Crystal record: ZrPtSi3 (P2/m)

This crystal was derived from HfNiSi3 (P2/m) by replacing Hf by Zr, then replacing Ni by Pt.

The geometry is from r2SCAN (our DFT code, 500 eV cutoff) under symmetry constraints. Values from the hybrid HSE06 (our DFT code), PBEsol (our DFT code) and the machine-learned potential PET-OMat-S follow a separate relaxation.

Computing times, on virtual CPUs of a shared AMD EPYC server
Method | k-points | One run
r2SCAN (our DFT code) | 9×9×9 | 2.4 min on 1 CPU
r2SCAN (VASP) | 9×9×9 | not given
PBEsol (our DFT code) | 9×9×9 | 82 s on 1 CPU
TASK (VASP) | 9×9×9 | not given
r2SCAN+rVV10 (our DFT code) | 9×9×9 | 79 s on 1 CPU
HSE03 (our DFT code) | 9×9×9 | 1.7 min on 16 CPUs
HSE06 (our DFT code) | 9×9×9 | 69 s on 16 CPUs
PET-OMat-S | n/a | under 1 s on 1 CPU
One run is the wall time to compute the 10-atom cell from scratch, at fixed geometry with those k-points, plus any analysis of its bands, orbitals and charges, which differs between methods.

HSE06 tends to make a metal's bands too wide and its moments too large, so a GGA is often nearer to measurement. The density of states is a broadened average over interpolated bands, and can be 20% or more from the value at the Fermi level itself.

The crystal is monoclinic, P2/m (No. 10), with a = 4.116 Å, b = 3.845 Å, c = 10.699 Å, β = 100.2°. Its sites are Si 2m (0.452, 0, 0.1048), 2n (0.069, 1/2, 0.1116), 2n (0.275, 1/2, 0.5526); Pt 2n (0.642, 1/2, 0.2282); Zr 2m (0.186, 0, 0.3576).

Property | Method and value
Formation energy (eV/atom) | r2SCAN gives −0.667, HSE06 gives −0.723, PBEsol gives −0.704, PET-OMat-S gives −0.634
Volume per atom (Å³) | r2SCAN gives 16.66, HSE06 gives 16.50, PBEsol gives 16.42, PET-OMat-S gives 16.80
Bulk modulus (GPa) | PBEsol gives 156, PET-OMat-S gives 144
Density of states at E_F (states/eV per atom) | r2SCAN gives 0.24, HSE06 gives 0.20, PBEsol gives 0.25
Shear modulus (GPa) | PBEsol gives 69, PET-OMat-S gives 63
Debye temperature from elasticity (K) | PBEsol gives 396, PET-OMat-S gives 380

It has no band gap in r2SCAN, and the states at the Fermi level are mainly Zr d and Si p. It has none in HSE03 or HSE06 either.

At 0 K, PBEsol finds no imaginary vibration at the zone centre, though PET-OMat-S finds it unstable, with imaginary vibration in a supercell of 40 atoms (down to 39i cm⁻¹).